Relaxed structures: MgGaF5

Biaxial strain was applied to MgGaF5 in the (100) plane. Positive strain is tensile. Indices refer to the conventional cell of the ordered crystal (C2/c). The atoms and the rest of the lattice relaxed, so that the only stress is the imposed one.

MgGaF5 (C2/c), unstable to distortion according to a learned potential, relaxed in HSE06 (VASP):
{"group": "C2/c", "cell": {"a": 8.428, "b": 6.001, "c": 7.461, "beta": 117.03}, "sites": [["F", "4e", 0, 0.1473, 0.25], ["F", "8f", 0.0221, 0.3116, 0.9412], ["F", "8f", 0.2421, 0.4569, 0.3552], ["Ga", "4e", 0, 0.4728, 0.25], ["Mg", "4a", 0, 0, 0]]}

MgGaF5 (C2/c), unstable to distortion according to a learned potential, relaxed in PBEsol (Quantum ESPRESSO):
{"group": "C2/c", "cell": {"a": 8.397, "b": 6.026, "c": 7.377, "beta": 116.51}, "sites": [["F", "4e", 0, 0.1443, 0.25], ["F", "8f", 0.023, 0.3128, 0.9436], ["F", "8f", 0.242, 0.4536, 0.3541], ["Ga", "4e", 0, 0.47, 0.25], ["Mg", "4a", 0, 0, 0]]}

MgGaF5 (C2/c), -1.2% biaxial strain in the (100) plane, relaxed in HSE06 (VASP):
{"group": "C2/c", "cell": {"a": 8.413, "b": 5.93, "c": 7.37, "beta": 116.67}, "sites": [["F", "4e", 0, 0.1421, 0.25], ["F", "8f", 0.024, 0.3124, 0.9435], ["F", "8f", 0.2418, 0.4542, 0.3543], ["Ga", "4e", 0, 0.4698, 0.25], ["Mg", "4a", 0, 0, 0]]}

MgGaF5 (C2/c), -1.2% biaxial strain in the (100) plane, relaxed in PBEsol (Quantum ESPRESSO):
{"group": "C2/c", "cell": {"a": 8.381, "b": 5.954, "c": 7.289, "beta": 116.13}, "sites": [["F", "4e", 0, 0.1395, 0.25], ["F", "8f", 0.025, 0.3134, 0.9459], ["F", "8f", 0.2418, 0.4509, 0.3531], ["Ga", "4e", 0, 0.4672, 0.25], ["Mg", "4a", 0, 0, 0]]}

MgGaF5 (C2/c), -1.2% biaxial strain in the (100) plane, relaxed in r2SCAN (VASP):
{"group": "C2/c", "cell": {"a": 8.326, "b": 5.935, "c": 7.19, "beta": 115.77}, "sites": [["F", "4e", 0, 0.1366, 0.75], ["F", "8f", 0.0251, 0.3134, 0.447], ["F", "8f", 0.243, 0.4499, 0.8538], ["Ga", "4e", 0, 0.4644, 0.75], ["Mg", "4a", 0, 0, 0]]}

MgGaF5 (C2/c), -2.4% biaxial strain in the (100) plane, relaxed in HSE06 (VASP):
{"group": "C2/c", "cell": {"a": 8.401, "b": 5.858, "c": 7.281, "beta": 116.33}, "sites": [["F", "4e", 0, 0.137, 0.25], ["F", "8f", 0.0262, 0.3131, 0.9459], ["F", "8f", 0.2416, 0.4513, 0.3533], ["Ga", "4e", 0, 0.4669, 0.25], ["Mg", "4a", 0, 0, 0]]}

MgGaF5 (C2/c), -2.4% biaxial strain in the (100) plane, relaxed in PBEsol (Quantum ESPRESSO):
{"group": "C2/c", "cell": {"a": 8.363, "b": 5.881, "c": 7.201, "beta": 115.74}, "sites": [["F", "4e", 0, 0.1351, 0.25], ["F", "8f", 0.0276, 0.3139, 0.9482], ["F", "8f", 0.2417, 0.4482, 0.3521], ["Ga", "4e", 0, 0.4646, 0.25], ["Mg", "4a", 0, 0, 0]]}

MgGaF5 (C2/c), -2.4% biaxial strain in the (100) plane, relaxed in r2SCAN (VASP):
{"group": "C2/c", "cell": {"a": 8.304, "b": 5.863, "c": 7.103, "beta": 115.31}, "sites": [["F", "4e", 0, 0.1325, 0.25], ["F", "8f", 0.0275, 0.3138, 0.949], ["F", "8f", 0.2431, 0.4472, 0.3528], ["Ga", "4e", 0, 0.4617, 0.25], ["Mg", "4a", 0, 0, 0]]}

MgGaF5 (C2/c), -3.6% biaxial strain in the (100) plane, relaxed in HSE06 (VASP):
{"group": "C2/c", "cell": {"a": 8.381, "b": 5.786, "c": 7.191, "beta": 115.93}, "sites": [["F", "4e", 0, 0.1327, 0.25], ["F", "8f", 0.0293, 0.3138, 0.9484], ["F", "8f", 0.2416, 0.4482, 0.352], ["Ga", "4e", 0, 0.4643, 0.25], ["Mg", "4a", 0, 0, 0]]}

MgGaF5 (C2/c), -3.6% biaxial strain in the (100) plane, relaxed in PBEsol (Quantum ESPRESSO):
{"group": "C2/c", "cell": {"a": 8.342, "b": 5.809, "c": 7.112, "beta": 115.32}, "sites": [["F", "4e", 0, 0.131, 0.75], ["F", "8f", 0.0307, 0.3144, 0.4506], ["F", "8f", 0.2418, 0.4452, 0.8509], ["Ga", "4e", 0, 0.4621, 0.75], ["Mg", "4a", 0, 0, 0]]}

MgGaF5 (C2/c), -3.6% biaxial strain in the (100) plane, relaxed in r2SCAN (VASP):
{"group": "C2/c", "cell": {"a": 8.288, "b": 5.791, "c": 7.015, "beta": 114.95}, "sites": [["F", "4e", 0, 0.1289, 0.25], ["F", "8f", 0.0306, 0.3142, 0.9514], ["F", "8f", 0.2432, 0.4445, 0.3517], ["Ga", "4e", 0, 0.4596, 0.25], ["Mg", "4a", 0, 0, 0]]}

MgGaF5 (C2/c), -3.6% biaxial strain in the (100) plane, other dimensions held, relaxed in HSE06 (VASP):
{"group": "C2/c", "cell": {"a": 8.367, "b": 5.786, "c": 7.191, "beta": 116.2}, "sites": [["F", "4e", 0, 0.1326, 0.25], ["F", "8f", 0.0303, 0.3139, 0.9489], ["F", "8f", 0.242, 0.4473, 0.3517], ["Ga", "4e", 0, 0.4643, 0.25], ["Mg", "4a", 0, 0, 0]]}

MgGaF5 (C2/c), -3.6% biaxial strain in the (100) plane, other dimensions held, relaxed in PBEsol (Quantum ESPRESSO):
{"group": "C2/c", "cell": {"a": 8.338, "b": 5.809, "c": 7.112, "beta": 115.68}, "sites": [["F", "4e", 0, 0.131, 0.75], ["F", "8f", 0.0316, 0.3145, 0.451], ["F", "8f", 0.2421, 0.4445, 0.8508], ["Ga", "4e", 0, 0.4621, 0.75], ["Mg", "4a", 0, 0, 0]]}

MgGaF5 (C2/c), -3.6% biaxial strain in the (100) plane, other dimensions held, relaxed in r2SCAN (VASP):
{"group": "C2/c", "cell": {"a": 8.281, "b": 5.791, "c": 7.015, "beta": 115.28}, "sites": [["F", "4e", 0, 0.1289, 0.75], ["F", "8f", 0.0314, 0.3142, 0.4517], ["F", "8f", 0.2435, 0.4439, 0.8516], ["Ga", "4e", 0, 0.4596, 0.75], ["Mg", "4a", 0, 0, 0]]}
